Relaxed structures: VCl3

Biaxial strain was applied to a sheet of VCl3 in its plane. Positive strain is tensile. Only the atoms relaxed in the strained cells.

A sheet of VCl3, spin-polarized, relaxed in PBE (VASP):
8
Lattice="6.2187 0 0 -3.1093 5.3855 0 0 0 15.7189" pbc="T T F"
Cl 3.886 0 6.499
Cl 1.166 2.02 6.499
Cl -1.943 3.366 6.499
V 3.109 1.795 7.859
V 0 3.59 7.859
Cl 2.332 0 9.22
Cl -1.166 2.02 9.22
Cl 1.943 3.366 9.22

A sheet of VCl3, spin-polarized, relaxed in BLYP (SIESTA):
8
Lattice="6.3723 0 0 -3.1861 5.5186 0 0 0 15.7189" pbc="T T F"
Cl 3.958 0 6.473
Cl 1.207 2.091 6.473
Cl -1.979 3.428 6.473
V 3.186 1.84 7.859
V 0 3.679 7.859
Cl 2.415 0 9.246
Cl -1.207 2.091 9.246
Cl 1.979 3.428 9.246

A sheet of VCl3, -1.2% biaxial strain in its plane, spin-polarized, relaxed in PBE (VASP):
8
Lattice="6.144 0 0 -3.072 5.3209 0 0 0 15.7189" pbc="T T F"
Cl 3.878 0 6.495
Cl 1.133 1.962 6.495
Cl -1.939 3.359 6.495
V 3.072 1.774 7.859
V 0 3.547 7.859
Cl 2.266 0 9.224
Cl -1.133 1.962 9.224
Cl 1.939 3.359 9.224

A sheet of VCl3, -1.2% biaxial strain in its plane, spin-polarized, relaxed in BLYP (SIESTA):
8
Lattice="6.2969 0 0 -3.1485 5.4533 0 0 0 15.7189" pbc="T T F"
Cl 3.942 0 6.468
Cl 1.178 2.04 6.468
Cl -1.971 3.414 6.468
V 3.148 1.818 7.859
V 0 3.636 7.859
Cl 2.355 0 9.251
Cl -1.178 2.04 9.251
Cl 1.971 3.414 9.251

A sheet of VCl3, +1.2% biaxial strain in its plane, spin-polarized, relaxed in PBE (VASP):
8
Lattice="6.2933 0 0 -3.1466 5.4501 0 0 0 15.7189" pbc="T T F"
Cl 3.902 0 6.504
Cl 1.196 2.071 6.504
Cl -1.951 3.379 6.504
V 3.147 1.817 7.859
V 0 3.633 7.859
Cl 2.392 0 9.215
Cl -1.196 2.071 9.215
Cl 1.951 3.379 9.215

A sheet of VCl3, +1.2% biaxial strain in its plane, spin-polarized, relaxed in BLYP (SIESTA):
8
Lattice="6.4499 0 0 -3.225 5.5858 0 0 0 15.7189" pbc="T T F"
Cl 3.981 0 6.477
Cl 1.234 2.138 6.477
Cl -1.991 3.448 6.477
V 3.225 1.862 7.859
V 0 3.724 7.859
Cl 2.469 0 9.242
Cl -1.234 2.138 9.242
Cl 1.991 3.448 9.242

A sheet of VCl3, +2.4% biaxial strain in its plane, spin-polarized, relaxed in PBE (VASP):
8
Lattice="6.3679 0 0 -3.1839 5.5147 0 0 0 15.7189" pbc="T T F"
Cl 3.921 0 6.509
Cl 1.224 2.119 6.509
Cl -1.96 3.395 6.509
V 3.184 1.838 7.859
V 0 3.676 7.859
Cl 2.447 0 9.21
Cl -1.224 2.119 9.21
Cl 1.96 3.395 9.21

A sheet of VCl3, +2.4% biaxial strain in its plane, spin-polarized, relaxed in BLYP (SIESTA):
8
Lattice="6.5264 0 0 -3.2632 5.652 0 0 0 15.7189" pbc="T T F"
Cl 4.005 0 6.482
Cl 1.261 2.184 6.482
Cl -2.002 3.468 6.482
V 3.263 1.884 7.859
V 0 3.768 7.859
Cl 2.522 0 9.237
Cl -1.261 2.184 9.237
Cl 2.002 3.468 9.237
